Relaxed structures: Cs2PbPdCl6

In Cs2PbPdCl6, one Pd atom in 4 was replaced by Cu or Pt. All runs used one cell of 40 atoms, in which the atoms and the lattice relaxed.

Cu substituting for Pd in Cs2PbPdCl6 (Fm-3m), 1 in 4, spin-polarized, relaxed in r2SCAN:
{"group": "Pm-3m", "cell": {"a": 10.646}, "sites": [["Cl", "6e", 0, 0, 0.2643], ["Cl", "6f", 0.2658, 0.5, 0.5], ["Cl", "12h", 0, 0.2358, 0.5], ["Cs", "8g", 0.2531, 0.2531, 0.2531], ["Cu", "1b", 0.5, 0.5, 0.5], ["Pb", "1a", 0, 0, 0], ["Pb", "3c", 0, 0.5, 0.5], ["Pd", "3d", 0, 0, 0.5]]}

Cu substituting for Pd in Cs2PbPdCl6 (Fm-3m), 1 in 4, spin-polarized, relaxed in PBEsol (doubtful):
{"group": "Pm-3m", "cell": {"a": 10.441}, "sites": [["Cl", "6e", 0, 0, 0.2637], ["Cl", "6f", 0.2658, 0.5, 0.5], ["Cl", "12h", 0, 0.2354, 0.5], ["Cs", "8g", 0.253, 0.253, 0.253], ["Cu", "1b", 0.5, 0.5, 0.5], ["Pb", "1a", 0, 0, 0], ["Pb", "3c", 0, 0.5, 0.5], ["Pd", "3d", 0, 0, 0.5]]}

Pt substituting for Pd in Cs2PbPdCl6 (Fm-3m), 1 in 4, relaxed in r2SCAN:
{"group": "Pm-3m", "cell": {"a": 10.613}, "sites": [["Cl", "6e", 0, 0, 0.2631], ["Cl", "6f", 0.2682, 0.5, 0.5], ["Cl", "12h", 0, 0.2381, 0.5], ["Cs", "8g", 0.2469, 0.2469, 0.2469], ["Pb", "1a", 0, 0, 0], ["Pb", "3c", 0, 0.5, 0.5], ["Pd", "3d", 0, 0, 0.5], ["Pt", "1b", 0.5, 0.5, 0.5]]}

Pt substituting for Pd in Cs2PbPdCl6 (Fm-3m), 1 in 4, relaxed in PBEsol:
{"group": "Pm-3m", "cell": {"a": 10.479}, "sites": [["Cl", "6e", 0, 0, 0.2639], ["Cl", "6f", 0.2678, 0.5, 0.5], ["Cl", "12h", 0, 0.2367, 0.5], ["Cs", "8g", 0.2469, 0.2469, 0.2469], ["Pb", "1a", 0, 0, 0], ["Pb", "3c", 0, 0.5, 0.5], ["Pd", "3d", 0, 0, 0.5], ["Pt", "1b", 0.5, 0.5, 0.5]]}
